Relaxed structures: Sr2HfSnO6

Hydrostatic pressure was applied to Sr2HfSnO6. The atoms and the lattice relaxed at each pressure.

Sr2HfSnO6 (C2/m), at 1.5 GPa, relaxed in PBE (VASP):
{"group": "C2/m", "cell": {"a": 9.998, "b": 5.787, "c": 5.811, "beta": 125.48}, "sites": [["Hf", "2b", 0, 0.5, 0], ["O", "4i", 0.2496, 0.5, 0.1756], ["O", "8j", 0.0401, 0.2505, 0.2899], ["Sn", "2c", 0, 0, 0.5], ["Sr", "4i", 0.2496, 0.5, 0.7415]]}

Sr2HfSnO6 (C2/m), at 1.5 GPa, relaxed in optB88-vdW (CP2K):
{"group": "C2/m", "cell": {"a": 9.992, "b": 5.772, "c": 5.81, "beta": 125.55}, "sites": [["Hf", "2b", 0, 0.5, 0], ["O", "4i", 0.2485, 0.5, 0.321], ["O", "8j", 0.0394, 0.2512, 0.7907], ["Sn", "2c", 0, 0, 0.5], ["Sr", "4i", 0.2499, 0.5, 0.7568]]}

Sr2HfSnO6 (C2/m), at 3 GPa, relaxed in PBE (VASP):
{"group": "C2/m", "cell": {"a": 9.966, "b": 5.767, "c": 5.796, "beta": 125.51}, "sites": [["Hf", "2b", 0, 0.5, 0], ["O", "4i", 0.2497, 0.5, 0.1749], ["O", "8j", 0.0406, 0.2504, 0.2903], ["Sn", "2c", 0, 0, 0.5], ["Sr", "4i", 0.2496, 0.5, 0.7415]]}

Sr2HfSnO6 (C2/m), at 3 GPa, relaxed in optB88-vdW (CP2K):
{"group": "C2/m", "cell": {"a": 9.96, "b": 5.752, "c": 5.795, "beta": 125.57}, "sites": [["Hf", "2b", 0, 0.5, 0], ["O", "4i", 0.2485, 0.5, 0.3215], ["O", "8j", 0.0399, 0.2512, 0.7911], ["Sn", "2c", 0, 0, 0.5], ["Sr", "4i", 0.2499, 0.5, 0.7568]]}

Sr2HfSnO6 (C2/m), at 4.5 GPa, relaxed in PBE (VASP):
{"group": "C2/m", "cell": {"a": 9.936, "b": 5.748, "c": 5.782, "beta": 125.53}, "sites": [["Hf", "2b", 0, 0.5, 0], ["O", "4i", 0.2498, 0.5, 0.1741], ["O", "8j", 0.041, 0.2503, 0.2908], ["Sn", "2c", 0, 0, 0.5], ["Sr", "4i", 0.2496, 0.5, 0.7416]]}

Sr2HfSnO6 (C2/m), at 4.5 GPa, relaxed in optB88-vdW (CP2K):
{"group": "C2/m", "cell": {"a": 9.931, "b": 5.734, "c": 5.78, "beta": 125.59}, "sites": [["Hf", "2b", 0, 0.5, 0], ["O", "4i", 0.2486, 0.5, 0.3222], ["O", "8j", 0.0401, 0.2511, 0.7911], ["Sn", "2c", 0, 0, 0.5], ["Sr", "4i", 0.2499, 0.5, 0.7567]]}
